Crystal record: Cu2ZnSiSSe3 (Cm)

The starting structure is a calculated one from the Open Quantum Materials Database.

HSE06: hybrid DFT (our DFT code), gave the structure
r2SCAN: meta-GGA DFT (our DFT code), relaxed for itself
PET-OMat-S+D3(BJ): machine-learned potential, relaxed for itself

Computing times, on virtual CPUs of a shared AMD EPYC server
Method | k-points | One run
HSE06 (our DFT code) | 3×3×3 | 2 min on 1 CPU
r2SCAN (our DFT code) | 6×6×5 | 2.5 min on 1 CPU
r2SCAN-L (VASP) | 6×6×5 | not given
r2SCAN+D3(BJ) (our DFT code) | 6×6×5 | 2.1 min on 2 CPUs
PBE0 (our DFT code) | 3×3×3 | 92 s on 1 CPU
PET-OMat-S+D3(BJ) | n/a | under 1 s on 1 CPU
One run is the wall time to compute the 8-atom cell from scratch, at fixed geometry with those k-points, plus any analysis of its bands, orbitals and charges, which differs between methods. Semilocal runs correct the energies, forces and stresses of HSE06 (our DFT code) and PBE0 (our DFT code) for a coarse k-mesh, and a single run's time leaves them out.

The formation energy's elemental references include the S8 molecule. The HSE06 k-mesh is coarse, which can put its gap about 0.05 eV off.

The crystal is monoclinic (Cm). Its primitive cell in POSCAR format:
Cu2ZnSiSSe3
1.0
0.0447 -5.4677 0
-5.4679 0.0025 0
2.6842 2.705 -5.5224
Si S Cu Zn Se
1 1 2 1 3
Direct
0.9981 0.9981 0.4821
0.108 0.108 0.2488
0.7638 0.2349 0.9995
0.2349 0.7638 0.9995
0.4861 0.4861 0.4814
0.6355 0.6355 0.2336
0.8823 0.3529 0.7325
0.3529 0.8823 0.7325

Property | HSE06 | r2SCAN | PET-OMat-S+D3(BJ)
Band gap (eV) | 1.78 | 1.01 | n/a
Formation energy (eV/atom) | −0.583 | −0.534 | −0.414
Volume per atom (Å³) | 20.64 | 20.26 | 20.01
Bulk modulus (GPa) | n/a | n/a | 76
Harmonic-mean electron mass (m_e) | n/a | 0.154 | n/a
Harmonic-mean hole mass (m_e) | n/a | 0.40 | n/a

In HSE06 the gap is direct. PBE0 typically makes a semiconductor's gap 0.5 eV too wide. The hybrid PBE0 in our DFT code disagrees on the band gap, giving 2.46 eV. All-electron PBEsol in the program FLEUR disagrees on the band gap, giving 0.53 eV.

At 0 K, HSE06 finds no imaginary vibration at the zone centre.